Relaxed structures: LaSi2TaO8

Films of LaSi2TaO8 with (100) faces were cut to different thicknesses. Each has the bulk's composition, and bare surfaces. The in-plane lattice was held at the bulk's, and all atoms relaxed.

The (100) surface of LaSi2TaO8 (I-4m2), 3.4 Å film, relaxed in PBEsol:
12
Lattice="6.866 0 0 0 5.9775 0 0 0 15.7244" pbc="T T F"
O 3.433 5.041 6.566
O 0 5.679 6.663
Si 3.433 0.012 7.862
O 2.055 1.017 7.862
O 4.811 1.017 7.862
Ta 0 1.171 7.862
La 3.433 3.173 7.862
O 1.13 3.286 7.862
O 5.736 3.286 7.862
Si 0 4.452 7.862
O 0 5.679 9.061
O 3.433 5.041 9.159

The (100) surface of LaSi2TaO8 (I-4m2), 6.9 Å film, relaxed in PBEsol:
24
Lattice="6.866 0 0 0 5.9775 0 0 0 19.1574" pbc="T T F"
O 0 5.894 6.568
O 3.433 5.006 6.84
O 1.128 3.243 7.381
O 5.738 3.243 7.381
Si 0 4.484 7.495
Ta 0 1.432 7.856
La 3.433 3.044 7.945
Si 3.433 0.04 8.053
O 2.079 1.004 8.051
O 4.787 1.004 8.051
O 0 5.424 8.864
O 3.433 5.036 9.443
O 0 2.047 9.715
O 3.433 2.435 10.293
Si 0 3.028 11.104
O 1.354 3.993 11.106
O 5.512 3.993 11.106
La 0 0.056 11.213
Ta 3.433 4.421 11.301
Si 3.433 1.495 11.663
O 2.305 0.254 11.776
O 4.561 0.254 11.776
O 0 2.017 12.317
O 3.433 2.905 12.589

The (100) surface of LaSi2TaO8 (I-4m2), 10.3 Å film, relaxed in PBEsol:
36
Lattice="6.866 0 0 0 5.9775 0 0 0 22.5904" pbc="T T F"
O 0 5.919 6.676
O 3.433 5.124 6.788
O 1.118 3.261 7.494
O 5.748 3.261 7.494
Si 0 4.498 7.589
La 3.433 3.087 7.773
Ta 0 1.42 8.003
Si 3.433 0.067 8.082
O 2.066 1.029 8.119
O 4.8 1.029 8.119
O 0 5.417 8.959
O 3.433 4.982 9.364
O 0 1.984 9.93
O 3.433 2.64 10.126
O 2.266 0.343 11.295
O 4.6 0.343 11.295
Si 3.433 1.486 11.295
Si 0 2.938 11.295
O 1.35 3.866 11.295
O 5.516 3.866 11.295
Ta 3.433 4.433 11.295
La 0 5.874 11.295
O 3.433 2.64 12.464
O 0 1.984 12.661
O 3.433 4.982 13.227
O 0 5.417 13.632
Si 3.433 0.067 14.508
O 2.066 1.029 14.471
O 4.8 1.029 14.471
Ta 0 1.42 14.588
La 3.433 3.087 14.817
Si 0 4.498 15.002
O 1.118 3.261 15.096
O 5.748 3.261 15.096
O 3.433 5.124 15.802
O 0 5.919 15.914
